Crystal record: Cu2ZrS3 (P21/m)

The starting structure is a calculated one from the Alexandria database (agm003433147).

Structure relaxed by HSE06+D3 in the program VASP. Also run on that structure: r2SCAN+D3(BJ)-ATM+SOC (our DFT code). Relaxed separately: r2SCAN+D3(BJ) (our DFT code).

Computing times, on virtual CPUs of a shared AMD EPYC server
Method | k-points | One run
HSE06+D3 (VASP) | 2×4×2 | not given
r2SCAN+D3(BJ) (our DFT code) | 4×7×3 | 75 s on 1 CPU
r2SCAN+D3(BJ)-ATM+SOC (our DFT code) | 4×7×3 | 82 s on 2 CPUs
HISS (our DFT code) | 2×4×2 | 92 s on 1 CPU
One run is the wall time to compute the 12-atom cell from scratch, at fixed geometry with those k-points, plus any analysis of its bands, orbitals and charges, which differs between methods. Semilocal runs correct the energies, forces and stresses of HSE06+D3 (VASP) for a coarse k-mesh, and a single run's time leaves them out.

The formation energy's elemental references include the S8 molecule. HSE06+D3 (VASP): In tests on layered crystals, this functional mostly had a layer's own lattice within 1%, but put the layers 2 to 3% too far apart. The HSE06+D3 k-mesh is coarse, which can put its gap about 0.1 eV off.

{"space_group": "P21/m (No. 11)", "abc_angstrom": [6.629, 3.643, 9.64], "angles": [90, 96.76, 90], "sites": [["S", "2e", 0.4309, 0.25, 0.1661], ["S", "2e", 0.2693, 0.25, 0.5089], ["S", "2e", 0.06, 0.25, 0.8224], ["Cu", "2e", 0.0896, 0.75, 0.4081], ["Cu", "2e", 0.5986, 0.75, 0.0792], ["Zr", "2e", 0.7566, 0.25, 0.2964]]}

Property | Method and value
Band gap (eV) | HSE06+D3 gives 1.51, r2SCAN+D3(BJ) gives 0.69, r2SCAN+D3(BJ)-ATM+SOC gives 0.81
Formation energy (eV/atom) | r2SCAN+D3(BJ) gives −1.000
Volume per atom (Å³) | HSE06+D3 gives 19.27, r2SCAN+D3(BJ) gives 18.92
Harmonic-mean electron mass (m_e) | r2SCAN+D3(BJ) gives 0.769, r2SCAN+D3(BJ)-ATM+SOC gives 0.767

In HSE06+D3 the valence edge is mainly S p and Cu d.

At 0 K, rVV10 in our DFT code finds it unstable against strain.